Relaxed structures: Ag4GaSn

One point defect at a time was put into Ag4GaSn: Ag vacancy (next to 7 Ag, 1 Ga and 4 Sn); Ag interstitial; Sn interstitial. The perfect cell has 24 atoms. Its lattice was held, and the atoms relaxed.

A neutral Ag vacancy (next to 7 Ag, 1 Ga and 4 Sn) in Ag4GaSn (C2/m), 24-atom cell, relaxed in r2SCAN:
23
Lattice="-4.761 0 -5.3467 -4.7609 0 5.3467 -2.3805 8.8007 2.6733" pbc="T T T"
Ag -4.759 1.406 -2.89
Ga -2.372 0.037 -2.637
Ga -7.141 8.776 -2.495
Ag -7.165 2.754 -2.264
Ag -7.111 6.008 -2.17
Ag -4.735 6.107 -0.448
Ga -4.764 0.154 -0.194
Ag -2.451 1.454 0.335
Sn -7.091 4.319 0.254
Sn -2.431 4.352 0.274
Ag -7.085 1.428 0.355
Ag -7.159 7.328 0.418
Ag -4.764 1.392 2.167
Sn -4.778 4.433 2.302
Ag -9.528 7.41 2.261
Ag -4.748 7.402 2.348
Sn -9.504 4.363 2.35
Ag -7.118 2.772 3.093
Ag -7.159 6.126 3.185
Ag -4.758 2.651 4.832
Ag -4.787 5.965 4.948
Ga -4.769 8.793 5.272
Ag -7.13 7.409 5.852

A neutral Ag vacancy (next to 7 Ag, 1 Ga and 4 Sn) in Ag4GaSn (C2/m), 24-atom cell, relaxed in PBEsol:
23
Lattice="-4.7455 0 -5.2347 -4.7462 0 5.2352 -2.3731 8.6934 2.6176" pbc="T T T"
Ag -4.744 1.395 -2.801
Ga -7.112 8.692 -2.465
Ag -7.152 2.743 -2.268
Ag -7.086 5.924 -2.164
Ag -4.728 6.014 -0.399
Ga -4.751 0.092 -0.115
Sn -7.05 4.274 0.225
Sn -2.437 4.296 0.235
Ag -7.042 1.424 0.305
Ag -2.462 1.442 0.284
Ag -7.144 7.252 0.385
Ag -4.747 1.391 2.166
Ag -9.501 7.315 2.227
Sn -4.756 4.389 2.309
Ag -4.73 7.312 2.317
Sn -9.48 4.298 2.366
Ga -7.106 0.035 2.633
Ag -7.084 2.765 2.969
Ag -7.142 6.011 3.081
Ag -4.744 2.673 4.799
Ag -4.767 5.858 4.886
Ga -4.76 8.685 5.151
Ag -7.104 7.306 5.704

A neutral Ag interstitial in Ag4GaSn (C2/m), 24-atom cell, relaxed in r2SCAN:
25
Lattice="-4.761 0 -5.3467 -4.7609 0 5.3467 -2.3805 8.8007 2.6733" pbc="T T T"
Ag -4.746 1.503 -3.174
Ag -7.197 3.042 -2.371
Ag -7.305 5.986 -2.34
Ga -6.876 0.532 -1.976
Ag -4.875 5.991 -0.611
Ag -4.811 2.912 -0.495
Ag -4.816 0.137 -0.348
Ag -7.327 7.399 0.072
Sn -2.482 4.38 0.223
Sn -7.196 4.46 0.207
Ag -7.187 1.544 0.421
Ag -2.37 1.508 0.389
Ag -4.887 7.264 1.919
Ag -4.787 1.385 2.232
Sn -4.919 4.349 2.34
Sn -9.495 4.42 2.319
Ag -9.676 7.352 2.265
Ga -2.489 8.79 2.645
Ag -7.165 2.678 3.128
Ag -7.22 6.095 3.057
Ga -5.556 8.131 4.179
Ag -4.79 2.731 4.79
Ag -4.871 5.782 4.962
Ga -9.602 8.743 5.125
Ag -7.325 7.295 5.796

A neutral Ag interstitial in Ag4GaSn (C2/m), 24-atom cell, relaxed in PBEsol:
25
Lattice="-4.7455 0 -5.2347 -4.7462 0 5.2352 -2.3731 8.6934 2.6176" pbc="T T T"
Ag -4.711 1.485 -3.104
Ag -7.187 3.021 -2.347
Ag -7.278 5.914 -2.317
Ga -6.791 0.576 -1.898
Ag -4.88 5.913 -0.61
Ag -4.8 2.853 -0.462
Ag -4.813 0.094 -0.258
Ga -0.108 0 -0.066
Ag -7.315 7.316 0.077
Sn -2.492 4.339 0.184
Sn -7.164 4.416 0.195
Ag -7.162 1.549 0.434
Ag -2.364 1.479 0.369
Ag -4.877 7.156 1.893
Ag -9.665 7.254 2.167
Ag -4.753 1.356 2.251
Sn -9.498 4.348 2.266
Sn -4.898 4.288 2.282
Ag -7.218 5.974 2.931
Ag -7.139 2.692 3.048
Ga -5.478 8.028 4.139
Ag -4.777 2.737 4.733
Ag -4.852 5.69 4.851
Ga -9.575 8.648 5.043
Ag -7.328 7.196 5.617

A neutral Sn interstitial in Ag4GaSn (C2/m), 24-atom cell, relaxed in r2SCAN:
25
Lattice="-4.761 0 -5.3467 -4.7609 0 5.3467 -2.3805 8.8007 2.6733" pbc="T T T"
Ag -4.922 1.37 -3.113
Ag -7.208 3.06 -2.477
Ag -7.226 6.016 -2.324
Ga -7.824 0.669 -1.835
Ag -4.891 2.834 -0.58
Ag -4.763 6.035 -0.624
Sn -4.864 0.009 -0.14
Sn -7.182 4.39 0.137
Sn -2.519 4.401 0.153
Ag -2.453 1.509 0.3
Ag -7.101 7.231 0.285
Ag -7.299 1.547 0.501
Ag -4.792 7.274 2.001
Ag -4.984 1.584 2.112
Ag -9.623 7.273 2.138
Sn -9.547 4.39 2.286
Sn -4.902 4.419 2.293
Ga -7.222 0.002 2.58
Ga -2.477 8.759 2.631
Ag -7.194 5.986 3.029
Ag -7.31 2.77 3.088
Ga -4.394 8.175 4.397
Ag -4.848 2.749 4.751
Ag -4.871 5.729 4.898
Ag -7.175 7.429 5.592

A neutral Sn interstitial in Ag4GaSn (C2/m), 24-atom cell, relaxed in PBEsol:
25
Lattice="-4.7455 0 -5.2347 -4.7462 0 5.2352 -2.3731 8.6934 2.6176" pbc="T T T"
Ag -4.919 1.353 -3.033
Ga -2.459 0.004 -2.71
Ag -7.186 3.039 -2.416
Ag -7.193 5.942 -2.33
Ga -7.757 0.676 -1.814
Ag -4.746 5.96 -0.63
Ag -4.872 2.819 -0.523
Sn -4.847 0.004 -0.121
Sn -7.151 4.363 0.128
Sn -2.524 4.373 0.165
Ag -2.469 1.488 0.331
Ag -7.066 7.158 0.253
Ag -7.267 1.554 0.49
Ag -4.785 7.153 1.946
Ag -4.983 1.546 2.119
Ag -9.577 7.191 2.061
Sn -9.517 4.316 2.232
Sn -4.898 4.335 2.262
Ga -2.47 8.666 2.551
Ag -7.178 5.884 2.922
Ag -7.296 2.741 3.042
Ga -4.371 8.043 4.287
Ag -4.851 2.728 4.721
Ag -4.859 5.644 4.801
Ag -7.137 7.342 5.449
